PdIn4 (P4/nbm)

The starting structure is a calculated one from the Alexandria database (agm002234479).

Method
The geometry is from PBEsol (GPAW, 550 eV cutoff) under symmetry constraints. Values from the machine-learned potential MACE-MPA-0 follow a separate relaxation.

Computing times, on virtual CPUs of a shared Intel Xeon server
Method | k-points | One run
PBEsol (GPAW) | 5×5×5 | 1.8 min on 4 CPUs
r2SCAN (VASP) | 5×5×5 | not given
r2SCAN-L (VASP) | 5×5×5 | not given
rMS-RPBEl (VASP) | 5×5×5 | not given
MACE-MPA-0 | n/a | under 1 s on 1 CPU
One run is the wall time to compute the 10-atom cell from scratch, at fixed geometry with those k-points, plus any analysis of its bands, orbitals and charges, which differs between methods.

The density of states is a broadened average over interpolated bands, and can be 20% or more from the value at the Fermi level itself.

Structure
The crystal is tetragonal (P4/nbm). Its primitive cell in extended XYZ format, in Å:
10
Lattice="6.2808 0 0 0 6.2808 0 0 0 5.7957" pbc="T T T"
Pd 0 0 0
Pd 3.14 3.14 0
In 5.136 4.285 1.526
In 4.285 5.136 4.27
In 1.996 5.136 1.526
In 1.144 4.285 4.27
In 1.144 1.996 1.526
In 1.996 1.144 4.27
In 4.285 1.144 1.526
In 5.136 1.996 4.27

Stability
At 0 K, PBEsol finds no imaginary vibration at the zone centre, though MACE-MPA-0 finds almost no stiffness against one strain.

Properties
Property | Method and value
Formation energy (eV/atom) | PBEsol gives −0.224, MACE-MPA-0 gives −0.219
Volume per atom (Å³) | PBEsol gives 22.86, MACE-MPA-0 gives 24.39
Density of states at E_F (states/eV per atom) | PBEsol gives 0.39
Highest phonon at Γ (cm⁻¹) | PBEsol gives 162, MACE-MPA-0 gives 140

It has no band gap in PBEsol.